Relaxed structures: Mn4GaAl

In Mn4GaAl, every Al atom was replaced by Zn, In, Sn or Tl. Each began in the structure of Mn4GaAl, and the atoms and the lattice relaxed within its symmetry.

Mn4GaAl (Cmmm), relaxed in PBEsol (VASP):
{"group": "Cmmm", "cell": {"a": 3.897, "b": 8.884, "c": 3.898}, "sites": [["Al", "2c", 0, 0.5, 0.5], ["Ga", "2a", 0, 0, 0], ["Mn", "4i", 0, 0.3232, 0], ["Mn", "4j", 0, 0.1771, 0.5]]}

Mn4GaZn (Cmmm), relaxed in PBEsol (VASP):
{"group": "Cmmm", "cell": {"a": 3.887, "b": 8.969, "c": 3.887}, "sites": [["Ga", "2a", 0, 0, 0], ["Mn", "4i", 0, 0.3199, 0], ["Mn", "4j", 0, 0.1807, 0.5], ["Zn", "2c", 0, 0.5, 0.5]]}

Mn4GaIn (Cmmm), relaxed in PBEsol (VASP):
{"group": "Cmmm", "cell": {"a": 3.853, "b": 10.136, "c": 3.85}, "sites": [["Ga", "2a", 0, 0, 0], ["In", "2c", 0, 0.5, 0.5], ["Mn", "4i", 0, 0.3116, 0], ["Mn", "4j", 0, 0.1884, 0.5]]}

Mn4GaSn (Cmmm), relaxed in PBEsol (VASP):
{"group": "Cmmm", "cell": {"a": 3.851, "b": 10.091, "c": 3.85}, "sites": [["Ga", "2a", 0, 0, 0], ["Mn", "4i", 0, 0.3142, 0], ["Mn", "4j", 0, 0.1851, 0.5], ["Sn", "2c", 0, 0.5, 0.5]]}

Mn4GaTl (Cmmm), relaxed in PBEsol (VASP):
{"group": "Cmmm", "cell": {"a": 3.849, "b": 10.423, "c": 3.845}, "sites": [["Ga", "2a", 0, 0, 0], ["Mn", "4i", 0, 0.3101, 0], ["Mn", "4j", 0, 0.1896, 0.5], ["Tl", "2c", 0, 0.5, 0.5]]}

Mn4GaZn (Cmmm), held on the lattice of Mn4GaAl, relaxed in r2SCAN (VASP):
{"group": "Cmmm", "cell": {"a": 3.93, "b": 8.808, "c": 3.93}, "sites": [["Ga", "2a", 0, 0, 0], ["Mn", "4i", 0, 0.3195, 0], ["Mn", "4j", 0, 0.1808, 0.5], ["Zn", "2c", 0, 0.5, 0.5]]}

Mn4GaZn (Cmmm), held on the lattice of Mn4GaAl, relaxed in PBEsol (VASP):
{"group": "Cmmm", "cell": {"a": 3.897, "b": 8.884, "c": 3.898}, "sites": [["Ga", "2a", 0, 0, 0], ["Mn", "4i", 0, 0.3201, 0], ["Mn", "4j", 0, 0.1804, 0.5], ["Zn", "2c", 0, 0.5, 0.5]]}
